Relaxed structures from a DFT study of W on B's site in BN (F-43m)

They can include metastable forms and reference structures, such as a clean host or a free molecule. Learned potentials proposed many of the starting structures, and made any amorphous part.

A periodic cell (B139N140W, charge +2, atomic moments summing to 1 μB), relaxed in r2SCAN:
280
Lattice="0 -10.829 -7.2194 10.829 7.2194 0 7.2194 0 10.829" pbc="T T T"
N 2.737 -8.094 -6.311
N 1.054 -9.777 -6.126
N 9.774 -4.66 -6.127
B 3.635 -9.019 -5.402
B 1.812 -7.195 -5.404
B 5.415 -7.219 -5.413
B 7.195 -5.418 -5.403
B 8.946 -3.605 -5.328
B 10.825 -1.727 -5.327
N 2.746 -9.923 -4.468
N 0.906 -8.083 -4.469
N 4.518 -8.119 -4.506
N 2.712 -6.312 -4.51
N 6.312 -6.318 -4.508
N 4.514 -4.509 -4.513
N 8.083 -4.513 -4.469
N 6.313 -2.703 -4.509
N 9.92 -2.701 -4.493
B 1.813 -9.013 -3.579
B 3.613 -7.215 -3.605
B 7.218 -7.221 -3.606
B 1.805 -5.415 -3.61
B 5.41 -5.411 -3.606
B 9.014 -5.422 -3.58
B 3.613 -3.611 -3.613
B 7.194 -3.603 -3.583
B 10.827 -3.608 -3.584
B 9.008 -1.79 -3.586
B 10.823 0.024 -3.582
N 2.71 -8.115 -2.699
N 6.319 -8.121 -2.707
N 4.512 -6.315 -2.706
N 8.118 -6.319 -2.701
N 2.711 -4.516 -2.709
N 6.307 -4.508 -2.698
N 9.924 -4.511 -2.701
N 4.516 -2.709 -2.709
N 8.114 -2.701 -2.697
N 11.729 -2.704 -2.702
N 6.313 -0.899 -2.704
N 9.92 -0.894 -2.697
N 8.116 0.903 -2.704
N 11.729 0.914 -2.696
B 3.61 -9.023 -1.805
B 5.416 -7.215 -1.81
B 3.612 -5.417 -1.803
B 7.217 -5.408 -1.803
B 10.831 -5.416 -1.8
B 1.811 -3.633 -1.814
B 5.414 -3.61 -1.799
B 9.02 -3.604 -1.796
B 12.631 -3.611 -1.804
B 3.633 -1.811 -1.814
B 7.213 -1.799 -1.795
B 10.824 -1.799 -1.796
B 5.417 0.002 -1.805
B 9.017 0.005 -1.796
B 12.632 0.006 -1.797
B 7.213 1.802 -1.806
B 10.824 1.806 -1.799
N 1.053 -1.052 -1.093
N 4.51 -8.116 -0.91
N 8.127 -8.118 -0.909
N 2.707 -6.314 -0.899
N 6.319 -6.307 -0.912
N 9.929 -6.316 -0.904
N 4.517 -4.517 -0.899
N 8.121 -4.508 -0.902
N 11.731 -4.512 -0.904
N 2.735 -2.736 -0.905
N 6.314 -2.706 -0.897
N 9.925 -2.704 -0.9
N 13.527 -2.707 -0.913
N 4.512 -0.903 -0.901
N 8.117 -0.899 -0.897
N 11.728 -0.898 -0.901
N 6.313 0.902 -0.901
N 9.923 0.906 -0.898
N 8.116 2.704 -0.903
N 11.73 2.709 -0.899
N 9.927 4.509 -0.903
B 5.408 -9.015 -0.03
B 3.607 -7.216 -0.002
B 7.225 -7.195 -0.027
B 5.419 -5.413 -0.001
B 9.029 -5.408 -0.004
B 12.631 -5.418 -0.006
B 3.629 -3.63 0.007
B 7.221 -3.607 0.004
B 10.828 -3.607 -0.001
B 14.416 -3.614 -0.027
B 1.874 -1.875 0.009
B 5.419 -1.807 0.006
B 9.022 -1.802 0.004
B 12.627 -1.803 -0.004
W 0.001 0 0.001
B 3.626 -0.001 0.002
B 7.217 0 0.004
B 10.825 0.001 0.004
B 5.414 1.803 0
B 9.019 1.8 0.002
B 12.635 1.802 0.005
B 7.199 3.591 -0.003
B 10.828 3.594 0.003
B 8.954 5.346 -0.006
N 6.316 -8.084 0.859
N 4.511 -6.313 0.9
N 8.127 -6.312 0.896
N 11.732 -6.316 0.898
N 2.709 -4.514 0.907
N 6.32 -4.513 0.903
N 9.929 -4.509 0.9
N 13.532 -4.514 0.896
N 4.516 -2.712 0.908
N 8.123 -2.706 0.904
N 11.731 -2.706 0.9
N 15.304 -2.704 0.858
N 2.711 -0.903 0.906
N 6.316 -0.904 0.906
N 9.925 -0.901 0.904
N 13.53 -0.899 0.897
N 4.512 0.9 0.905
N 8.119 0.902 0.905
N 11.73 0.904 0.904
N 6.309 2.701 0.903
N 9.925 2.707 0.905
N 8.092 4.485 0.909
N 11.729 4.51 0.906
B 7.226 -8.949 1.716
B 16.167 -3.614 1.716
B 5.411 -7.197 1.793
B 9.038 -7.204 1.789
B 7.225 -5.41 1.801
B 10.832 -5.409 1.798
B 5.421 -3.615 1.81
B 9.026 -3.608 1.803
B 12.629 -3.61 1.798
B 3.627 -1.819 1.82
B 7.222 -1.807 1.807
B 10.828 -1.804 1.804
B 14.415 -1.799 1.791
B 5.42 -0.005 1.81
B 9.024 -0.001 1.806
B 12.629 0.002 1.804
B 7.216 1.798 1.807
B 10.829 1.8 1.809
B 14.44 1.804 1.809
B 9.017 3.586 1.817
B 12.645 3.594 1.82
B 1.883 -0.004 1.893
B 10.832 5.338 1.892
N 6.168 -9.78 2.515
N 8.122 -8.12 2.704
N 6.319 -6.318 2.705
N 9.931 -6.313 2.702
N 4.514 -4.516 2.709
N 8.125 -4.514 2.705
N 11.733 -4.51 2.703
N 15.337 -4.511 2.704
N 6.32 -2.712 2.709
N 9.928 -2.707 2.705
N 13.536 -2.707 2.703
N 4.518 -0.908 2.713
N 8.123 -0.904 2.708
N 11.732 -0.902 2.706
N 15.315 -0.875 2.699
N 6.317 0.899 2.71
N 9.927 0.902 2.708
N 13.531 0.907 2.708
N 8.118 2.701 2.712
N 11.733 2.704 2.712
N 9.921 4.476 2.75
N 13.54 4.507 2.712
N 11.735 6.313 2.726
B 9.095 -8.955 3.603
B 7.221 -7.205 3.607
B 10.849 -7.199 3.604
B 5.415 -5.414 3.61
B 9.029 -5.411 3.604
B 12.633 -5.411 3.605
B 7.222 -3.613 3.608
B 10.83 -3.608 3.605
B 14.422 -3.608 3.608
B 5.421 -1.813 3.612
B 9.026 -1.807 3.607
B 12.63 -1.802 3.607
B 16.174 -1.736 3.615
B 3.634 -0.005 3.635
B 7.222 -0.004 3.609
B 10.83 -0.001 3.608
B 14.421 0.018 3.612
B 5.421 1.804 3.614
B 9.025 1.799 3.612
B 12.634 1.803 3.613
B 10.832 3.587 3.634
B 14.444 3.601 3.615
B 12.647 5.4 3.631
N 8.123 -6.319 4.509
N 11.739 -6.31 4.511
N 6.318 -4.518 4.51
N 9.93 -4.514 4.507
N 13.536 -4.509 4.512
N 4.513 -2.714 4.511
N 8.124 -2.712 4.509
N 11.734 -2.707 4.508
N 15.337 -2.707 4.513
N 6.32 -0.907 4.512
N 9.929 -0.904 4.509
N 13.535 -0.899 4.511
N 17.147 -0.9 4.513
N 4.523 0.901 4.522
N 8.123 0.9 4.511
N 11.734 0.902 4.511
N 15.339 0.903 4.513
N 9.929 2.699 4.519
N 13.538 2.704 4.514
N 11.734 4.507 4.519
N 13.541 6.312 4.518
B 7.218 -5.417 5.41
B 10.833 -5.409 5.413
B 5.413 -3.618 5.409
B 9.026 -3.616 5.405
B 12.63 -3.605 5.415
B 7.22 -1.812 5.405
B 10.833 -1.805 5.406
B 14.423 -1.792 5.426
B 5.419 -0.005 5.412
B 9.029 -0.001 5.406
B 12.635 0.003 5.411
B 16.23 0.014 5.428
B 7.225 1.806 5.408
B 10.834 1.802 5.412
B 14.436 1.805 5.417
B 9.029 3.61 5.414
B 12.638 3.605 5.418
B 14.44 5.404 5.413
N 8.122 -4.524 6.306
N 6.315 -2.716 6.308
N 9.932 -2.713 6.306
N 8.125 -0.907 6.309
N 11.74 -0.902 6.307
N 15.336 -0.899 6.322
N 6.32 0.902 6.312
N 9.933 0.902 6.31
N 13.535 0.903 6.317
N 17.142 0.905 6.321
N 11.733 2.707 6.316
N 15.339 2.705 6.316
N 13.537 4.508 6.316
N 15.339 6.311 6.309
B 7.215 -3.635 7.193
B 9.035 -1.817 7.188
B 12.634 -1.8 7.219
B 7.222 -0.002 7.193
B 10.852 0.002 7.193
B 14.431 0.006 7.225
B 9.039 1.816 7.197
B 12.636 1.807 7.216
B 16.234 1.804 7.221
B 10.835 3.614 7.212
B 14.434 3.604 7.214
B 16.232 5.399 7.197
N 8.126 -2.747 8.08
N 6.314 -0.909 8.102
N 9.966 -0.908 8.08
N 8.129 0.905 8.103
N 11.735 0.904 8.118
N 9.931 2.71 8.116
N 13.535 2.707 8.12
N 17.142 2.703 8.12
N 15.338 4.508 8.117
B 7.215 -1.883 8.937
B 9.102 0.002 8.937
B 10.844 1.816 9.01
B 12.633 3.61 9.016
B 16.23 3.594 9.012
B 14.423 5.403 9.009
N 9.931 0.9 9.925
N 11.734 2.709 9.923
N 13.533 4.511 9.923

A periodic cell (B63N64W, charge +3), relaxed in HSE06:
128
Lattice="-7.2194 0 7.2194 0 7.2194 7.2194 -7.2194 7.2194 0" pbc="T T T"
B -1.886 1.884 0.033
B -3.61 3.609 0.012
B -5.335 5.334 0.034
W -7.22 7.218 0.037
B -3.627 1.817 1.819
B -5.402 3.592 1.819
B -1.818 3.625 1.819
B -3.594 5.401 1.819
B -1.892 0.024 1.887
B -0.026 1.89 1.888
B -7.195 5.327 1.888
B -5.329 7.193 1.887
N -2.71 2.709 2.707
N -4.51 4.509 2.707
N -6.316 6.315 2.709
N -8.123 8.122 2.709
B -3.612 0.009 3.611
B -5.402 1.817 3.592
B -1.819 1.817 3.625
B -7.21 3.607 3.611
B -3.61 3.609 3.61
B -0.011 3.61 3.611
B -9.027 5.412 3.629
B -5.402 5.4 3.625
B -1.818 5.401 3.592
B -7.22 7.218 3.631
B -3.609 7.208 3.611
B -5.413 9.025 3.63
N -4.51 2.709 4.506
N -6.314 4.512 4.51
N -2.711 4.508 4.506
N -8.122 6.317 4.511
N -4.514 6.313 4.509
N -9.926 8.124 4.509
N -6.318 8.12 4.511
N -8.125 9.925 4.51
B -5.338 0.032 5.333
B -7.187 1.881 5.333
B -0.034 5.337 5.333
B -1.883 7.185 5.333
B -3.594 1.817 5.401
B -9.024 3.625 5.414
B -5.402 3.625 5.401
B -1.819 3.593 5.401
B -10.813 5.415 5.414
B -7.216 5.418 5.418
B -3.627 5.4 5.401
B -9.02 7.222 5.418
B -5.42 7.214 5.418
B -7.224 9.019 5.418
B -3.627 9.022 5.414
B -5.416 10.812 5.414
N -6.313 2.715 6.31
N -8.121 4.513 6.315
N -4.514 4.512 6.311
N -9.925 6.317 6.315
N -6.318 6.316 6.315
N -2.717 6.311 6.31
N -11.722 8.126 6.31
N -8.122 8.121 6.315
N -4.515 8.12 6.315
N -9.926 9.925 6.311
N -6.318 9.924 6.315
N -8.127 11.722 6.31
B -5.331 1.888 7.191
B -7.218 3.631 7.217
B -3.61 3.609 7.209
B -1.89 5.33 7.191
B -9.02 5.418 7.222
B -5.419 5.417 7.215
B -10.807 7.22 7.217
B -7.22 7.218 7.219
B -3.633 7.217 7.217
B -9.021 9.019 7.215
B -5.42 9.018 7.222
B -7.222 10.806 7.217
N -8.125 2.713 8.123
N -9.927 4.511 8.122
N -6.318 4.513 8.119
N -11.724 6.313 8.124
N -8.122 6.316 8.119
N -4.515 6.316 8.119
N -9.925 8.121 8.119
N -6.318 8.121 8.119
N -2.716 8.123 8.123
N -8.122 9.924 8.119
N -4.513 9.925 8.122
N -11.707 9.95 8.122
N -9.952 11.706 8.121
N -6.315 11.723 8.123
N -13.38 8.275 8.255
N -8.279 13.381 8.255
B -5.413 3.629 9.026
B -7.223 5.418 9.019
B -3.63 5.411 9.026
B -9.02 7.215 9.019
B -5.419 7.222 9.019
B -10.81 9.026 9.026
B -7.217 9.019 9.019
B -9.027 10.808 9.025
N -8.125 4.511 9.923
N -9.927 6.313 9.923
N -6.318 6.316 9.922
N -11.709 8.122 9.948
N -8.122 8.12 9.922
N -4.513 8.124 9.923
N -13.535 9.949 9.948
N -9.926 9.924 9.926
N -6.314 9.926 9.923
N -11.733 11.732 9.926
N -8.124 11.707 9.948
N -9.951 13.534 9.948
B -5.415 5.414 10.813
B -7.22 7.218 10.805
B -9.025 9.023 10.812
B -10.83 10.828 10.83
N -8.129 6.31 11.717
N -9.945 8.12 11.711
N -6.311 8.127 11.717
N -11.732 9.926 11.733
N -8.122 9.943 11.712
N -13.538 11.713 11.712
N -9.927 11.731 11.733
N -11.714 13.536 11.711
N -8.24 8.235 13.395
N -13.42 13.422 13.397
N -9.943 9.942 13.535
N -11.716 11.715 13.535

A periodic cell (B63N64W, charge +2, net moment 1 μB), relaxed in HSE06:
128
Lattice="-7.2194 0 7.2194 0 7.2194 7.2194 -7.2194 7.2194 0" pbc="T T T"
B -1.867 1.863 0.008
B -3.61 3.609 0.006
B -5.354 5.355 0.008
W -7.22 7.218 0.024
B -3.62 1.813 1.812
B -5.407 3.601 1.812
B -1.814 3.617 1.812
B -3.601 5.405 1.813
B -7.22 5.342 1.883
B -9.1 7.219 1.884
B -5.339 7.218 1.884
B -7.22 9.095 1.883
N -2.709 2.707 2.706
N -4.512 4.51 2.706
N -6.317 6.315 2.716
N -8.123 8.121 2.716
B -3.612 0.005 3.611
B -5.405 1.814 3.593
B -1.815 1.813 3.623
B -7.214 3.608 3.611
B -3.61 3.609 3.61
B -0.006 3.61 3.611
B -9.029 5.41 3.631
B -5.406 5.404 3.623
B -1.815 5.403 3.593
B -7.22 7.218 3.631
B -3.609 7.212 3.611
B -5.41 9.027 3.631
N -4.511 2.708 4.508
N -6.315 4.51 4.513
N -2.709 4.51 4.508
N -8.123 6.315 4.515
N -4.513 6.313 4.513
N -9.927 8.124 4.513
N -6.317 8.121 4.515
N -8.125 9.927 4.513
B -3.6 1.814 5.407
B -9.024 3.621 5.412
B -5.406 3.617 5.407
B -1.815 3.601 5.407
B -10.816 5.414 5.411
B -7.217 5.415 5.419
B -3.62 5.404 5.407
B -9.022 7.222 5.419
B -5.418 7.215 5.419
B -7.223 9.022 5.419
B -3.624 9.023 5.411
B -5.415 10.816 5.412
N -6.319 2.705 6.315
N -8.122 4.51 6.316
N -4.513 4.511 6.314
N -9.927 6.316 6.315
N -6.317 6.315 6.316
N -2.711 6.316 6.313
N -11.728 8.121 6.313
N -8.122 8.121 6.316
N -4.513 8.12 6.315
N -9.926 9.926 6.314
N -6.318 9.927 6.316
N -8.121 11.731 6.315
B -5.349 1.867 7.214
B -7.218 3.62 7.218
B -3.61 3.609 7.215
B -9.021 5.416 7.221
B -5.418 5.415 7.217
B -1.871 5.35 7.214
B -10.815 7.22 7.218
B -7.22 7.218 7.219
B -3.624 7.217 7.218
B -9.022 9.022 7.217
B -5.418 9.021 7.221
B -7.222 10.817 7.218
N -8.118 2.704 8.119
N -9.927 4.51 8.12
N -6.317 4.51 8.119
N -11.73 6.318 8.12
N -8.122 6.315 8.118
N -4.513 6.315 8.119
N -9.926 8.122 8.119
N -6.317 8.122 8.118
N -2.71 8.118 8.12
N -11.708 9.949 8.124
N -8.123 9.927 8.119
N -4.513 9.927 8.12
N -9.951 11.708 8.123
N -6.322 11.733 8.119
N -13.374 8.271 8.298
N -8.285 13.385 8.298
B -5.412 3.624 9.028
B -7.222 5.415 9.018
B -3.627 5.411 9.029
B -9.022 7.216 9.018
B -5.417 7.221 9.018
B -10.813 9.026 9.029
B -7.217 9.022 9.018
B -9.027 10.812 9.028
N -8.125 4.509 9.92
N -9.928 6.313 9.92
N -6.317 6.315 9.918
N -8.123 8.122 9.918
N -4.512 8.124 9.92
N -9.927 9.926 9.925
N -6.315 9.928 9.92
N -11.732 11.73 9.925
N -11.701 8.123 9.958
N -13.534 9.953 9.956
N -8.125 11.703 9.956
N -9.958 13.533 9.958
B -5.412 5.412 10.811
B -7.22 7.218 10.806
B -9.027 9.025 10.811
B -10.83 10.828 10.83
N -8.128 6.31 11.71
N -9.952 8.121 11.702
N -6.312 8.127 11.71
N -11.731 9.927 11.734
N -8.123 9.948 11.703
N -13.536 11.708 11.703
N -9.928 11.729 11.734
N -11.707 13.535 11.701
B -7.228 5.35 12.557
B -9.091 7.21 12.555
B -5.348 7.227 12.555
B -7.212 9.087 12.557
N -8.253 8.24 13.355
N -13.406 13.416 13.355
N -9.944 9.941 13.533
N -11.715 11.715 13.533

A periodic cell (B63N64W, charge +1, net moment 2 μB), relaxed in HSE06:
128
Lattice="-7.2194 0 7.2194 0 7.2194 7.2194 -7.2194 7.2194 0" pbc="T T T"
W -7.22 7.219 0.018
B -3.616 1.808 1.809
B -5.411 3.603 1.809
B -1.81 3.615 1.809
B -3.604 5.409 1.809
N -2.708 2.707 2.705
N -4.512 4.511 2.705
N -6.32 6.319 2.706
N -8.119 8.118 2.706
B -3.611 -0.001 3.61
B -5.411 1.808 3.603
B -1.81 1.808 3.615
B -7.22 3.608 3.61
B -3.61 3.609 3.61
B -0.001 3.61 3.611
B -9.03 5.408 3.626
B -5.41 5.409 3.615
B -1.81 5.41 3.603
B -7.22 7.218 3.618
B -3.609 7.218 3.611
B -5.41 9.028 3.625
N -4.512 2.707 4.509
N -6.316 4.512 4.511
N -2.708 4.511 4.509
N -8.123 6.316 4.512
N -4.513 6.314 4.511
N -9.927 8.122 4.511
N -6.317 8.121 4.512
N -8.124 9.925 4.511
B -3.604 1.808 5.41
B -9.029 3.623 5.41
B -5.41 3.614 5.41
B -1.81 3.603 5.41
B -10.816 5.409 5.41
B -7.218 5.415 5.416
B -3.616 5.409 5.41
B -9.023 7.22 5.416
B -5.417 7.216 5.416
B -7.222 9.021 5.416
B -3.625 9.028 5.41
B -5.41 10.814 5.41
N -6.319 2.709 6.317
N -8.123 4.513 6.314
N -4.513 4.512 6.313
N -9.925 6.316 6.314
N -6.318 6.316 6.315
N -2.711 6.318 6.316
N -11.729 8.119 6.317
N -8.122 8.12 6.315
N -4.514 8.121 6.314
N -9.926 9.925 6.313
N -6.317 9.924 6.314
N -8.12 11.728 6.317
B -7.219 3.618 7.219
B -3.61 3.609 7.218
B -9.023 5.415 7.221
B -5.417 5.415 7.217
B -10.821 7.219 7.219
B -7.22 7.218 7.219
B -3.619 7.218 7.219
B -9.023 9.022 7.217
B -5.417 9.021 7.221
B -12.573 9.085 7.234
B -7.221 10.819 7.219
B -3.61 10.828 7.219
B -9.086 12.571 7.233
N -8.12 2.709 8.117
N -9.927 4.511 8.121
N -6.317 4.513 8.12
N -11.729 6.318 8.117
N -8.122 6.316 8.119
N -4.515 6.315 8.12
N -9.925 8.121 8.12
N -6.318 8.121 8.119
N -2.711 8.118 8.117
N -8.123 9.923 8.12
N -4.513 9.925 8.121
N -11.701 9.957 8.124
N -9.958 11.699 8.124
N -6.32 11.728 8.117
N -13.358 8.299 8.295
N -8.301 13.356 8.295
B -5.41 3.625 9.029
B -7.222 5.415 9.022
B -3.626 5.409 9.03
B -9.023 7.217 9.022
B -5.417 7.22 9.022
B -10.814 9.028 9.03
B -7.218 9.021 9.022
B -9.03 10.812 9.029
B -12.571 7.236 9.085
B -14.421 9.088 9.086
B -7.238 12.569 9.086
B -9.088 14.42 9.085
N -8.124 4.512 9.924
N -9.927 6.314 9.924
N -6.317 6.315 9.922
N -8.123 8.121 9.923
N -4.513 8.123 9.924
N -9.927 9.926 9.926
N -6.316 9.925 9.924
N -11.732 11.731 9.926
N -11.7 8.125 9.957
N -13.533 9.958 9.957
N -8.126 11.699 9.956
N -9.959 13.531 9.956
B -5.411 5.409 10.815
B -7.22 7.218 10.819
B -9.029 9.028 10.815
B -10.83 10.828 10.83
N -8.121 6.317 11.725
N -9.956 8.124 11.701
N -6.319 8.119 11.725
N -11.732 9.926 11.73
N -8.126 9.955 11.701
N -13.533 11.702 11.701
N -9.928 11.73 11.731
N -11.703 13.532 11.701
B -9.082 7.235 12.574
B -7.237 9.081 12.573
B -14.422 12.575 12.573
B -12.577 14.421 12.574
N -8.29 8.288 13.363
N -13.37 13.368 13.363
N -9.956 9.955 13.532
N -11.703 11.701 13.532
B -9.085 9.083 14.418
B -12.574 12.573 14.419

A periodic cell (B63N64W, net moment 1 μB), relaxed in HSE06:
128
Lattice="-7.2194 0 7.2194 0 7.2194 7.2194 -7.2194 7.2194 0" pbc="T T T"
B -3.612 1.805 1.81
B -5.414 3.607 1.81
B -1.807 3.611 1.81
B -3.608 5.412 1.81
B -5.39 7.241 1.851
B -7.196 9.048 1.851
N -2.708 2.706 2.71
N -4.513 4.511 2.711
N -6.321 6.319 2.716
N -8.119 8.118 2.716
B -5.412 1.808 3.616
B -7.223 3.618 3.604
B -3.61 3.609 3.615
B -9.027 5.412 3.615
B -5.417 5.415 3.615
B -1.809 5.41 3.616
B -10.821 7.216 3.604
B -7.22 7.218 3.616
B -3.619 7.221 3.604
B -9.023 9.022 3.615
B -5.413 9.025 3.615
B -7.217 10.819 3.604
N -4.512 2.707 4.517
N -6.317 4.514 4.513
N -2.708 4.511 4.517
N -8.123 6.315 4.514
N -4.515 6.316 4.513
N -9.924 8.121 4.513
N -6.317 8.121 4.514
N -8.122 9.923 4.513
B -9.033 3.628 5.408
B -5.414 3.615 5.419
B -10.81 5.405 5.408
B -7.22 5.415 5.417
B -3.617 5.413 5.42
B -12.554 7.186 5.367
B -9.023 7.219 5.417
B -5.417 7.218 5.417
B -1.885 7.25 5.366
B -10.823 9.024 5.419
B -7.22 9.021 5.417
B -3.629 9.031 5.408
B -9.026 10.821 5.419
B -5.407 10.809 5.408
B -7.187 12.553 5.367
N -6.324 2.719 6.323
N -8.125 4.516 6.317
N -4.515 4.513 6.317
N -9.923 6.313 6.316
N -6.319 6.317 6.319
N -2.72 6.322 6.323
N -11.719 8.115 6.323
N -8.121 8.12 6.318
N -4.517 8.123 6.316
N -9.925 9.923 6.317
N -6.315 9.921 6.317
N -8.116 11.718 6.323
B -7.222 3.615 7.225
B -9.024 5.414 7.224
B -5.417 5.415 7.222
B -10.823 7.216 7.225
B -7.22 7.218 7.223
B -3.617 7.22 7.225
B -9.023 9.022 7.222
B -5.416 9.022 7.224
B -10.83 10.828 7.224
B -7.218 10.821 7.224
B -3.61 10.828 7.219
B -12.605 9.053 7.256
B -9.055 12.603 7.256
N -8.123 2.709 8.119
N -9.926 4.512 8.125
N -6.318 4.515 8.125
N -11.728 6.315 8.119
N -8.121 6.316 8.124
N -4.517 6.317 8.125
N -9.923 8.12 8.125
N -6.318 8.12 8.124
N -2.711 8.122 8.119
N -8.121 9.922 8.125
N -4.513 9.925 8.125
N -11.704 9.954 8.122
N -9.956 11.702 8.122
N -6.317 11.727 8.119
N -13.393 8.263 8.286
N -8.266 13.393 8.286
B -5.41 3.616 9.027
B -7.222 5.414 9.029
B -3.617 5.409 9.027
B -9.024 7.216 9.029
B -5.416 7.22 9.029
B -10.822 9.028 9.027
B -7.218 9.023 9.029
B -9.03 10.821 9.027
B -7.244 12.608 9.07
B -9.05 14.415 9.071
N -8.125 4.512 9.929
N -9.926 6.314 9.929
N -6.318 6.316 9.93
N -11.708 8.122 9.948
N -8.122 8.121 9.93
N -4.514 8.123 9.929
N -13.535 9.949 9.947
N -9.928 9.927 9.923
N -6.315 9.925 9.929
N -11.731 11.73 9.923
N -8.124 11.707 9.947
N -9.952 13.534 9.948
B -7.22 7.218 10.838
B -9.034 9.032 10.814
B -10.83 10.828 10.825
B -12.626 12.624 10.814
N -8.117 6.321 11.745
N -9.97 8.126 11.691
N -6.323 8.115 11.745
N -11.733 9.924 11.726
N -8.127 9.968 11.691
N -13.532 11.688 11.691
N -9.926 11.732 11.726
N -11.69 13.53 11.691
B -7.252 9.103 12.586
N -8.346 8.344 13.336
N -13.313 13.312 13.337
N -9.968 9.966 13.532
N -11.692 11.69 13.532
W -7.219 7.217 14.267
B -9.094 9.093 14.418
B -12.565 12.564 14.419

A periodic cell (B63N64W, charge -1), relaxed in HSE06:
128
Lattice="-7.2194 0 7.2194 0 7.2194 7.2194 -7.2194 7.2194 0" pbc="T T T"
B -3.609 1.798 1.81
B -5.413 3.605 1.811
B -1.803 3.604 1.811
B -3.61 5.415 1.811
B -5.383 7.243 1.867
B -7.185 9.041 1.873
N -2.703 2.702 2.712
N -4.508 4.508 2.716
N -6.311 6.316 2.727
N -8.111 8.116 2.727
B -5.41 1.802 3.621
B -7.222 3.626 3.601
B -3.605 3.606 3.62
B -9.022 5.417 3.613
B -5.412 5.415 3.62
B -1.802 5.415 3.622
B -10.816 7.213 3.609
B -7.214 7.217 3.619
B -9.016 9.016 3.619
N -4.507 2.702 4.522
N -6.312 4.513 4.519
N -2.704 4.511 4.521
N -8.117 6.316 4.52
N -4.51 6.316 4.518
N -9.917 8.121 4.518
N -6.31 8.124 4.52
N -8.117 9.925 4.517
B -9.035 3.636 5.407
B -5.409 3.609 5.424
B -10.817 5.415 5.411
B -7.216 5.415 5.421
B -3.609 5.415 5.428
B -12.591 7.173 5.421
B -9.019 7.219 5.421
B -5.411 7.22 5.42
B -1.884 7.253 5.37
B -10.814 9.018 5.429
B -7.215 9.025 5.42
B -9.016 10.826 5.429
B -7.182 12.567 5.404
N -6.325 2.709 6.324
N -8.121 4.515 6.321
N -4.511 4.513 6.321
N -9.918 6.314 6.323
N -6.314 6.318 6.323
N -2.714 6.326 6.325
N -11.698 8.113 6.332
N -8.116 8.121 6.323
N -4.513 8.127 6.317
N -9.917 9.927 6.323
N -6.31 9.924 6.319
N -8.111 11.715 6.328
W -7.209 0.153 7.06
B -10.834 3.62 7.218
B -7.218 3.604 7.227
B -9.021 5.414 7.227
B -5.411 5.413 7.226
B -10.82 7.218 7.229
B -7.216 7.219 7.226
B -3.61 7.219 7.226
B -9.02 9.025 7.227
B -5.412 9.025 7.225
B -10.818 10.837 7.233
B -7.214 10.825 7.229
B -5.381 12.575 7.199
B -12.598 9.024 7.267
B -9.009 12.628 7.257
N -8.118 2.697 8.118
N -9.924 4.512 8.129
N -6.315 4.513 8.126
N -11.731 6.318 8.126
N -8.118 6.317 8.127
N -4.512 6.317 8.127
N -9.918 8.122 8.131
N -6.314 8.121 8.127
N -2.714 8.119 8.117
N -8.118 9.924 8.129
N -4.51 9.925 8.127
N -11.691 9.965 8.126
N -9.94 11.717 8.123
N -6.312 11.717 8.128
N -13.36 8.287 8.341
N -8.216 13.395 8.276
B -7.217 5.413 9.032
B -9.022 7.219 9.033
B -5.412 7.219 9.032
B -10.818 9.035 9.03
B -7.216 9.025 9.031
B -12.621 10.84 9.032
B -9.024 10.833 9.028
B -10.823 12.634 9.03
B -9.014 14.407 9.044
B -7.238 12.611 9.057
N -8.122 4.512 9.931
N -9.924 6.314 9.931
N -6.315 6.317 9.932
N -8.122 8.124 9.93
N -4.511 8.121 9.932
N -9.925 9.935 9.924
N -6.313 9.924 9.932
N -11.725 11.736 9.926
N -9.941 13.538 9.947
N -11.698 8.127 9.958
N -13.531 9.962 9.959
N -8.119 11.712 9.951
B -10.835 7.226 10.826
B -7.219 7.219 10.843
B -12.627 9.032 10.84
B -9.036 9.039 10.812
B -14.428 10.829 10.832
B -10.827 10.836 10.828
B -12.621 12.631 10.825
N -8.118 6.324 11.747
N -9.974 8.13 11.684
N -6.326 8.118 11.741
N -11.732 9.933 11.73
N -8.13 9.985 11.679
N -13.532 11.699 11.696
N -9.925 11.74 11.728
N -11.69 13.535 11.697
B -10.847 9.039 12.626
B -7.267 9.11 12.56
B -12.627 10.824 12.631
N -8.383 8.375 13.288
N -13.351 13.313 13.368
N -9.973 9.98 13.534
N -11.697 11.703 13.537
B -9.104 9.077 14.409
